Orthorhombic Ni2AlSb from first principles

The starting structure is that of NiSi (Pnma), with Si replaced by equal parts of Al and Sb in one ordered arrangement.

We optimised the atoms and lattice with plane-wave PBE in VASP, keeping the symmetry.

Computing times, on virtual CPUs of a shared server
Method | k-points | One run
PBE (VASP) | 10×7×7 | 2.4 min on 1 CPU
One run is the wall time to compute the 8-atom cell from scratch, at fixed geometry with those k-points, plus any analysis of its bands, orbitals and charges, which differs between methods.

The density of states is a broadened average over interpolated bands, and can be 20% or more from the value at the Fermi level itself. The properties listed below are for a state with no moment on Ni.

The crystal is orthorhombic (Pmn21). Its primitive cell in POSCAR format:
Ni2AlSb
1.0
3.8625 0 0
0 5.6879 0
0 0 5.4415
Al Ni Sb
2 4 2
Direct
0 0.9324 0.3771
0.5 0.0676 0.8771
0.5 0.209 0.3355
0 0.2501 0.674
0.5 0.7499 0.174
0 0.791 0.8355
0.5 0.579 0.6134
0 0.421 0.1134

Formation energy (eV/atom): PBE gives −0.324
Volume per atom (Å³): PBE gives 14.94
Density of states at E_F (states/eV per atom): PBE gives 0.36

It has no band gap in PBE. The machine-learned potential SevenNet-0 has no result, as it relaxes the parent to another structure.